Relaxed structures: CoAgAl

Biaxial strain was applied to CoAgAl in the (0001) plane. Positive strain is tensile. The atoms and the rest of the lattice relaxed, so that the only stress is the imposed one.

CoAgAl (P3m1), spin-polarized, relaxed in r2SCAN (GPAW):
{"group": "P3m1", "cell": {"a": 2.78, "c": 6.447}, "sites": [["Ag", "1c", "2/3", "1/3", 0.3365], ["Al", "1a", 0, 0, 0.9779], ["Co", "1b", "1/3", "2/3", 0.6856]]}

CoAgAl (P3m1), +0.8% biaxial strain in the (0001) plane, spin-polarized, relaxed in PBE (VASP):
{"group": "P3m1", "cell": {"a": 2.828, "c": 6.349}, "sites": [["Ag", "1c", "2/3", "1/3", 0.3372], ["Al", "1a", 0, 0, 0.9733], ["Co", "1b", "1/3", "2/3", 0.6895]]}

CoAgAl (P3m1), +0.8% biaxial strain in the (0001) plane, spin-polarized, relaxed in r2SCAN (GPAW):
{"group": "P3m1", "cell": {"a": 2.802, "c": 6.418}, "sites": [["Ag", "1c", "2/3", "1/3", 0.3364], ["Al", "1a", 0, 0, 0.978], ["Co", "1b", "1/3", "2/3", 0.6856]]}

CoAgAl (P3m1), +1.6% biaxial strain in the (0001) plane, spin-polarized, relaxed in PBE (VASP):
{"group": "P3m1", "cell": {"a": 2.85, "c": 6.314}, "sites": [["Ag", "1c", "2/3", "1/3", 0.3372], ["Al", "1a", 0, 0, 0.9731], ["Co", "1b", "1/3", "2/3", 0.6898]]}

CoAgAl (P3m1), +1.6% biaxial strain in the (0001) plane, spin-polarized, relaxed in r2SCAN (GPAW):
{"group": "P3m1", "cell": {"a": 2.825, "c": 6.389}, "sites": [["Ag", "1c", "2/3", "1/3", 0.3364], ["Al", "1a", 0, 0, 0.9781], ["Co", "1b", "1/3", "2/3", 0.6855]]}

CoAgAl (P3m1), +2.4% biaxial strain in the (0001) plane, spin-polarized, relaxed in PBE (VASP):
{"group": "P3m1", "cell": {"a": 2.873, "c": 6.282}, "sites": [["Ag", "1c", "2/3", "1/3", 0.3372], ["Al", "1a", 0, 0, 0.9729], ["Co", "1b", "1/3", "2/3", 0.6899]]}

CoAgAl (P3m1), +2.4% biaxial strain in the (0001) plane, spin-polarized, relaxed in r2SCAN (GPAW):
{"group": "P3m1", "cell": {"a": 2.847, "c": 6.36}, "sites": [["Ag", "1c", "2/3", "1/3", 0.3364], ["Al", "1a", 0, 0, 0.9782], ["Co", "1b", "1/3", "2/3", 0.6854]]}

CoAgAl (P3m1), +2.4% biaxial strain in the (0001) plane, other dimensions held, spin-polarized, relaxed in PBE (VASP):
{"group": "P3m1", "cell": {"a": 2.873, "c": 6.392}, "sites": [["Ag", "1c", "2/3", "1/3", 0.3376], ["Al", "1a", 0, 0, 0.9722], ["Co", "1b", "1/3", "2/3", 0.6903]]}

CoAgAl (P3m1), +2.4% biaxial strain in the (0001) plane, other dimensions held, spin-polarized, relaxed in r2SCAN (GPAW):
{"group": "P3m1", "cell": {"a": 2.847, "c": 6.445}, "sites": [["Ag", "1c", "2/3", "1/3", 0.3367], ["Al", "1a", 0, 0, 0.9777], ["Co", "1b", "1/3", "2/3", 0.6856]]}
